Trigonal HfTaS2Te2 from first principles

The starting structure is that of HfS2 (P-3m1), with 1/2 of the Hf replaced by Ta and 1/2 of the S replaced by Te in one ordered arrangement.

We optimised the atoms and lattice with plane-wave r2SCAN+D3(BJ) in VASP, keeping the symmetry. For comparison we relaxed it with rev-vdW-DF2 (VASP).

Computing times, on virtual CPUs of a shared Intel Xeon server
Method | k-points | One run
r2SCAN+D3(BJ) (VASP) | 11×11×3 | not given
r2SCAN+D3(BJ) (GPAW) | 11×11×3 | 2 min on 4 CPUs
rev-vdW-DF2 (VASP) | 11×11×3 | not given
r2SCAN (VASP) | 11×11×3 | not given
One run is the wall time to compute the 6-atom cell from scratch, at fixed geometry with those k-points, plus any analysis of its bands, orbitals and charges, which differs between methods.

The formation energy's elemental references include the S8 molecule. The density of states is a broadened average over interpolated bands, and can be 20% or more from the value at the Fermi level itself.

The crystal is trigonal (P3m1). Its primitive cell in fractional coordinates:
a, b, c = 3.652, 3.652, 12.775 Å; α, β, γ = 90°, 90°, 120°
S 0.6667 0.3333 0.6204
S 0.6667 0.3333 0.1192
Te 0.3333 0.6667 0.8693
Te 0.3333 0.6667 0.363
Hf 0 0 0.5137
Ta 0 0 0.0145

Property | Method and value
Formation energy (eV/atom) | r2SCAN+D3(BJ) gives −1.070, rev-vdW-DF2 gives −0.963
Density of states within 0.4 eV of E_F (states/eV per atom) | r2SCAN+D3(BJ) gives 0.43, rev-vdW-DF2 gives 0.47